Computed properties of Hf2CoIr3Si4 (C222)

Hf2CoIr3Si4 was modelled from Hf2CoNi3Si4 (C222; itself made from HfNi2Si2 by substitution) by replacing Ni by Ir.

Method
PBE: plane-wave DFT (VASP), gave the structure
MACE-MPA-0: machine-learned potential, relaxed for itself

Computing times, on virtual CPUs of a shared server
Method | k-points | One run
PBE (VASP) | 7×7×6 | 2.1 min on 2 CPUs
MACE-MPA-0 | n/a | 1.2 s on 1 CPU
One run is the wall time to compute the 10-atom cell from scratch, at fixed geometry with those k-points, plus any analysis of its bands, orbitals and charges, which differs between methods.

The density of states is a broadened average over interpolated bands, and can be 20% or more from the value at the Fermi level itself. The properties listed below are for a state with no moment on Co.

Properties
Property | Method and value
Formation energy (eV/atom) | PBE gives −0.818, MACE-MPA-0 gives −0.834
Volume per atom (Å³) | PBE gives 15.06, MACE-MPA-0 gives 15.04
Density of states at E_F (states/eV per atom) | PBE gives 0.42

It has no band gap in PBE, and the states at the Fermi level are mainly Ir d, Co d and Hf d.

Stability
At 0 K, MACE-MPA-0 finds a vibration that is very soft or unstable.

Structure
Orthorhombic, C222 (No. 21), with a = 5.550 Å, b = 9.780 Å, c = 5.551 Å
Si 8l (0.241, 0.133, 0.259)
Co 2d (0, 0, 1/2)
Ir 2c (0, 1/2, 1/2), 2a (0, 0, 0), 2b (0, 1/2, 0)
Hf 4k (1/4, 3/4, 0.246)